Relaxed structures: NaAlSi

One point defect at a time was put into NaAlSi: Na vacancy; Al-on-Na antisite. The perfect cell has 24 atoms. Its lattice was held, and the atoms relaxed.

A neutral Na vacancy in NaAlSi (P4/nmm), 24-atom cell, relaxed in LDA (CP2K):
{"group": "I4mm", "cell": {"a": 8.131, "c": 14.429}, "sites": [["Al", "8d", 0, 0.2463, 0.0001], ["Al", "8d", 0, 0.2485, 0.4973], ["Na", "2a", 0, 0, 0.8126], ["Na", "4b", 0, 0.5, 0.317], ["Na", "8c", 0.2396, 0.2396, 0.1876], ["Si", "2a", 0, 0, 0.1074], ["Si", "2a", 0, 0, 0.6042], ["Si", "4b", 0, 0.5, 0.1033], ["Si", "8c", 0.249, 0.249, 0.8942]]}

A neutral Al-on-Na antisite in NaAlSi (P4/nmm), 24-atom cell, relaxed in r2SCAN (VASP):
{"group": "I4mm", "cell": {"a": 8.215, "c": 14.611}, "sites": [["Al", "2a", 0, 0, 0.3434], ["Al", "8d", 0, 0.2483, 0.5012], ["Al", "8d", 0, 0.252, 0.9964], ["Na", "2a", 0, 0, 0.8185], ["Na", "4b", 0, 0.5, 0.3167], ["Na", "8c", 0.2419, 0.2419, 0.1826], ["Si", "2a", 0, 0, 0.0996], ["Si", "2a", 0, 0, 0.606], ["Si", "4b", 0, 0.5, 0.1028], ["Si", "8c", 0.2447, 0.2447, 0.3931]]}

A neutral Al-on-Na antisite in NaAlSi (P4/nmm), 24-atom cell, relaxed in PBEsol (VASP):
{"group": "I4mm", "cell": {"a": 8.208, "c": 14.588}, "sites": [["Al", "2a", 0, 0, 0.3416], ["Al", "8d", 0, 0.2484, 0.5018], ["Al", "8d", 0, 0.2518, 0.996], ["Na", "2a", 0, 0, 0.8181], ["Na", "4b", 0, 0.5, 0.3167], ["Na", "8c", 0.2424, 0.2424, 0.1826], ["Si", "2a", 0, 0, 0.1011], ["Si", "2a", 0, 0, 0.6075], ["Si", "4b", 0, 0.5, 0.1038], ["Si", "8c", 0.2435, 0.2435, 0.3922]]}

A neutral Al-on-Na antisite in NaAlSi (P4/nmm), 24-atom cell, relaxed in LDA (CP2K):
{"group": "I4mm", "cell": {"a": 8.131, "c": 14.429}, "sites": [["Al", "2a", 0, 0, 0.3387], ["Al", "8d", 0, 0.2484, 0.5015], ["Al", "8d", 0, 0.2517, 0.9961], ["Na", "2a", 0, 0, 0.8168], ["Na", "4b", 0, 0.5, 0.3163], ["Na", "8c", 0.2426, 0.2426, 0.1843], ["Si", "2a", 0, 0, 0.1011], ["Si", "2a", 0, 0, 0.6067], ["Si", "4b", 0, 0.5, 0.1034], ["Si", "8c", 0.2437, 0.2437, 0.3925]]}
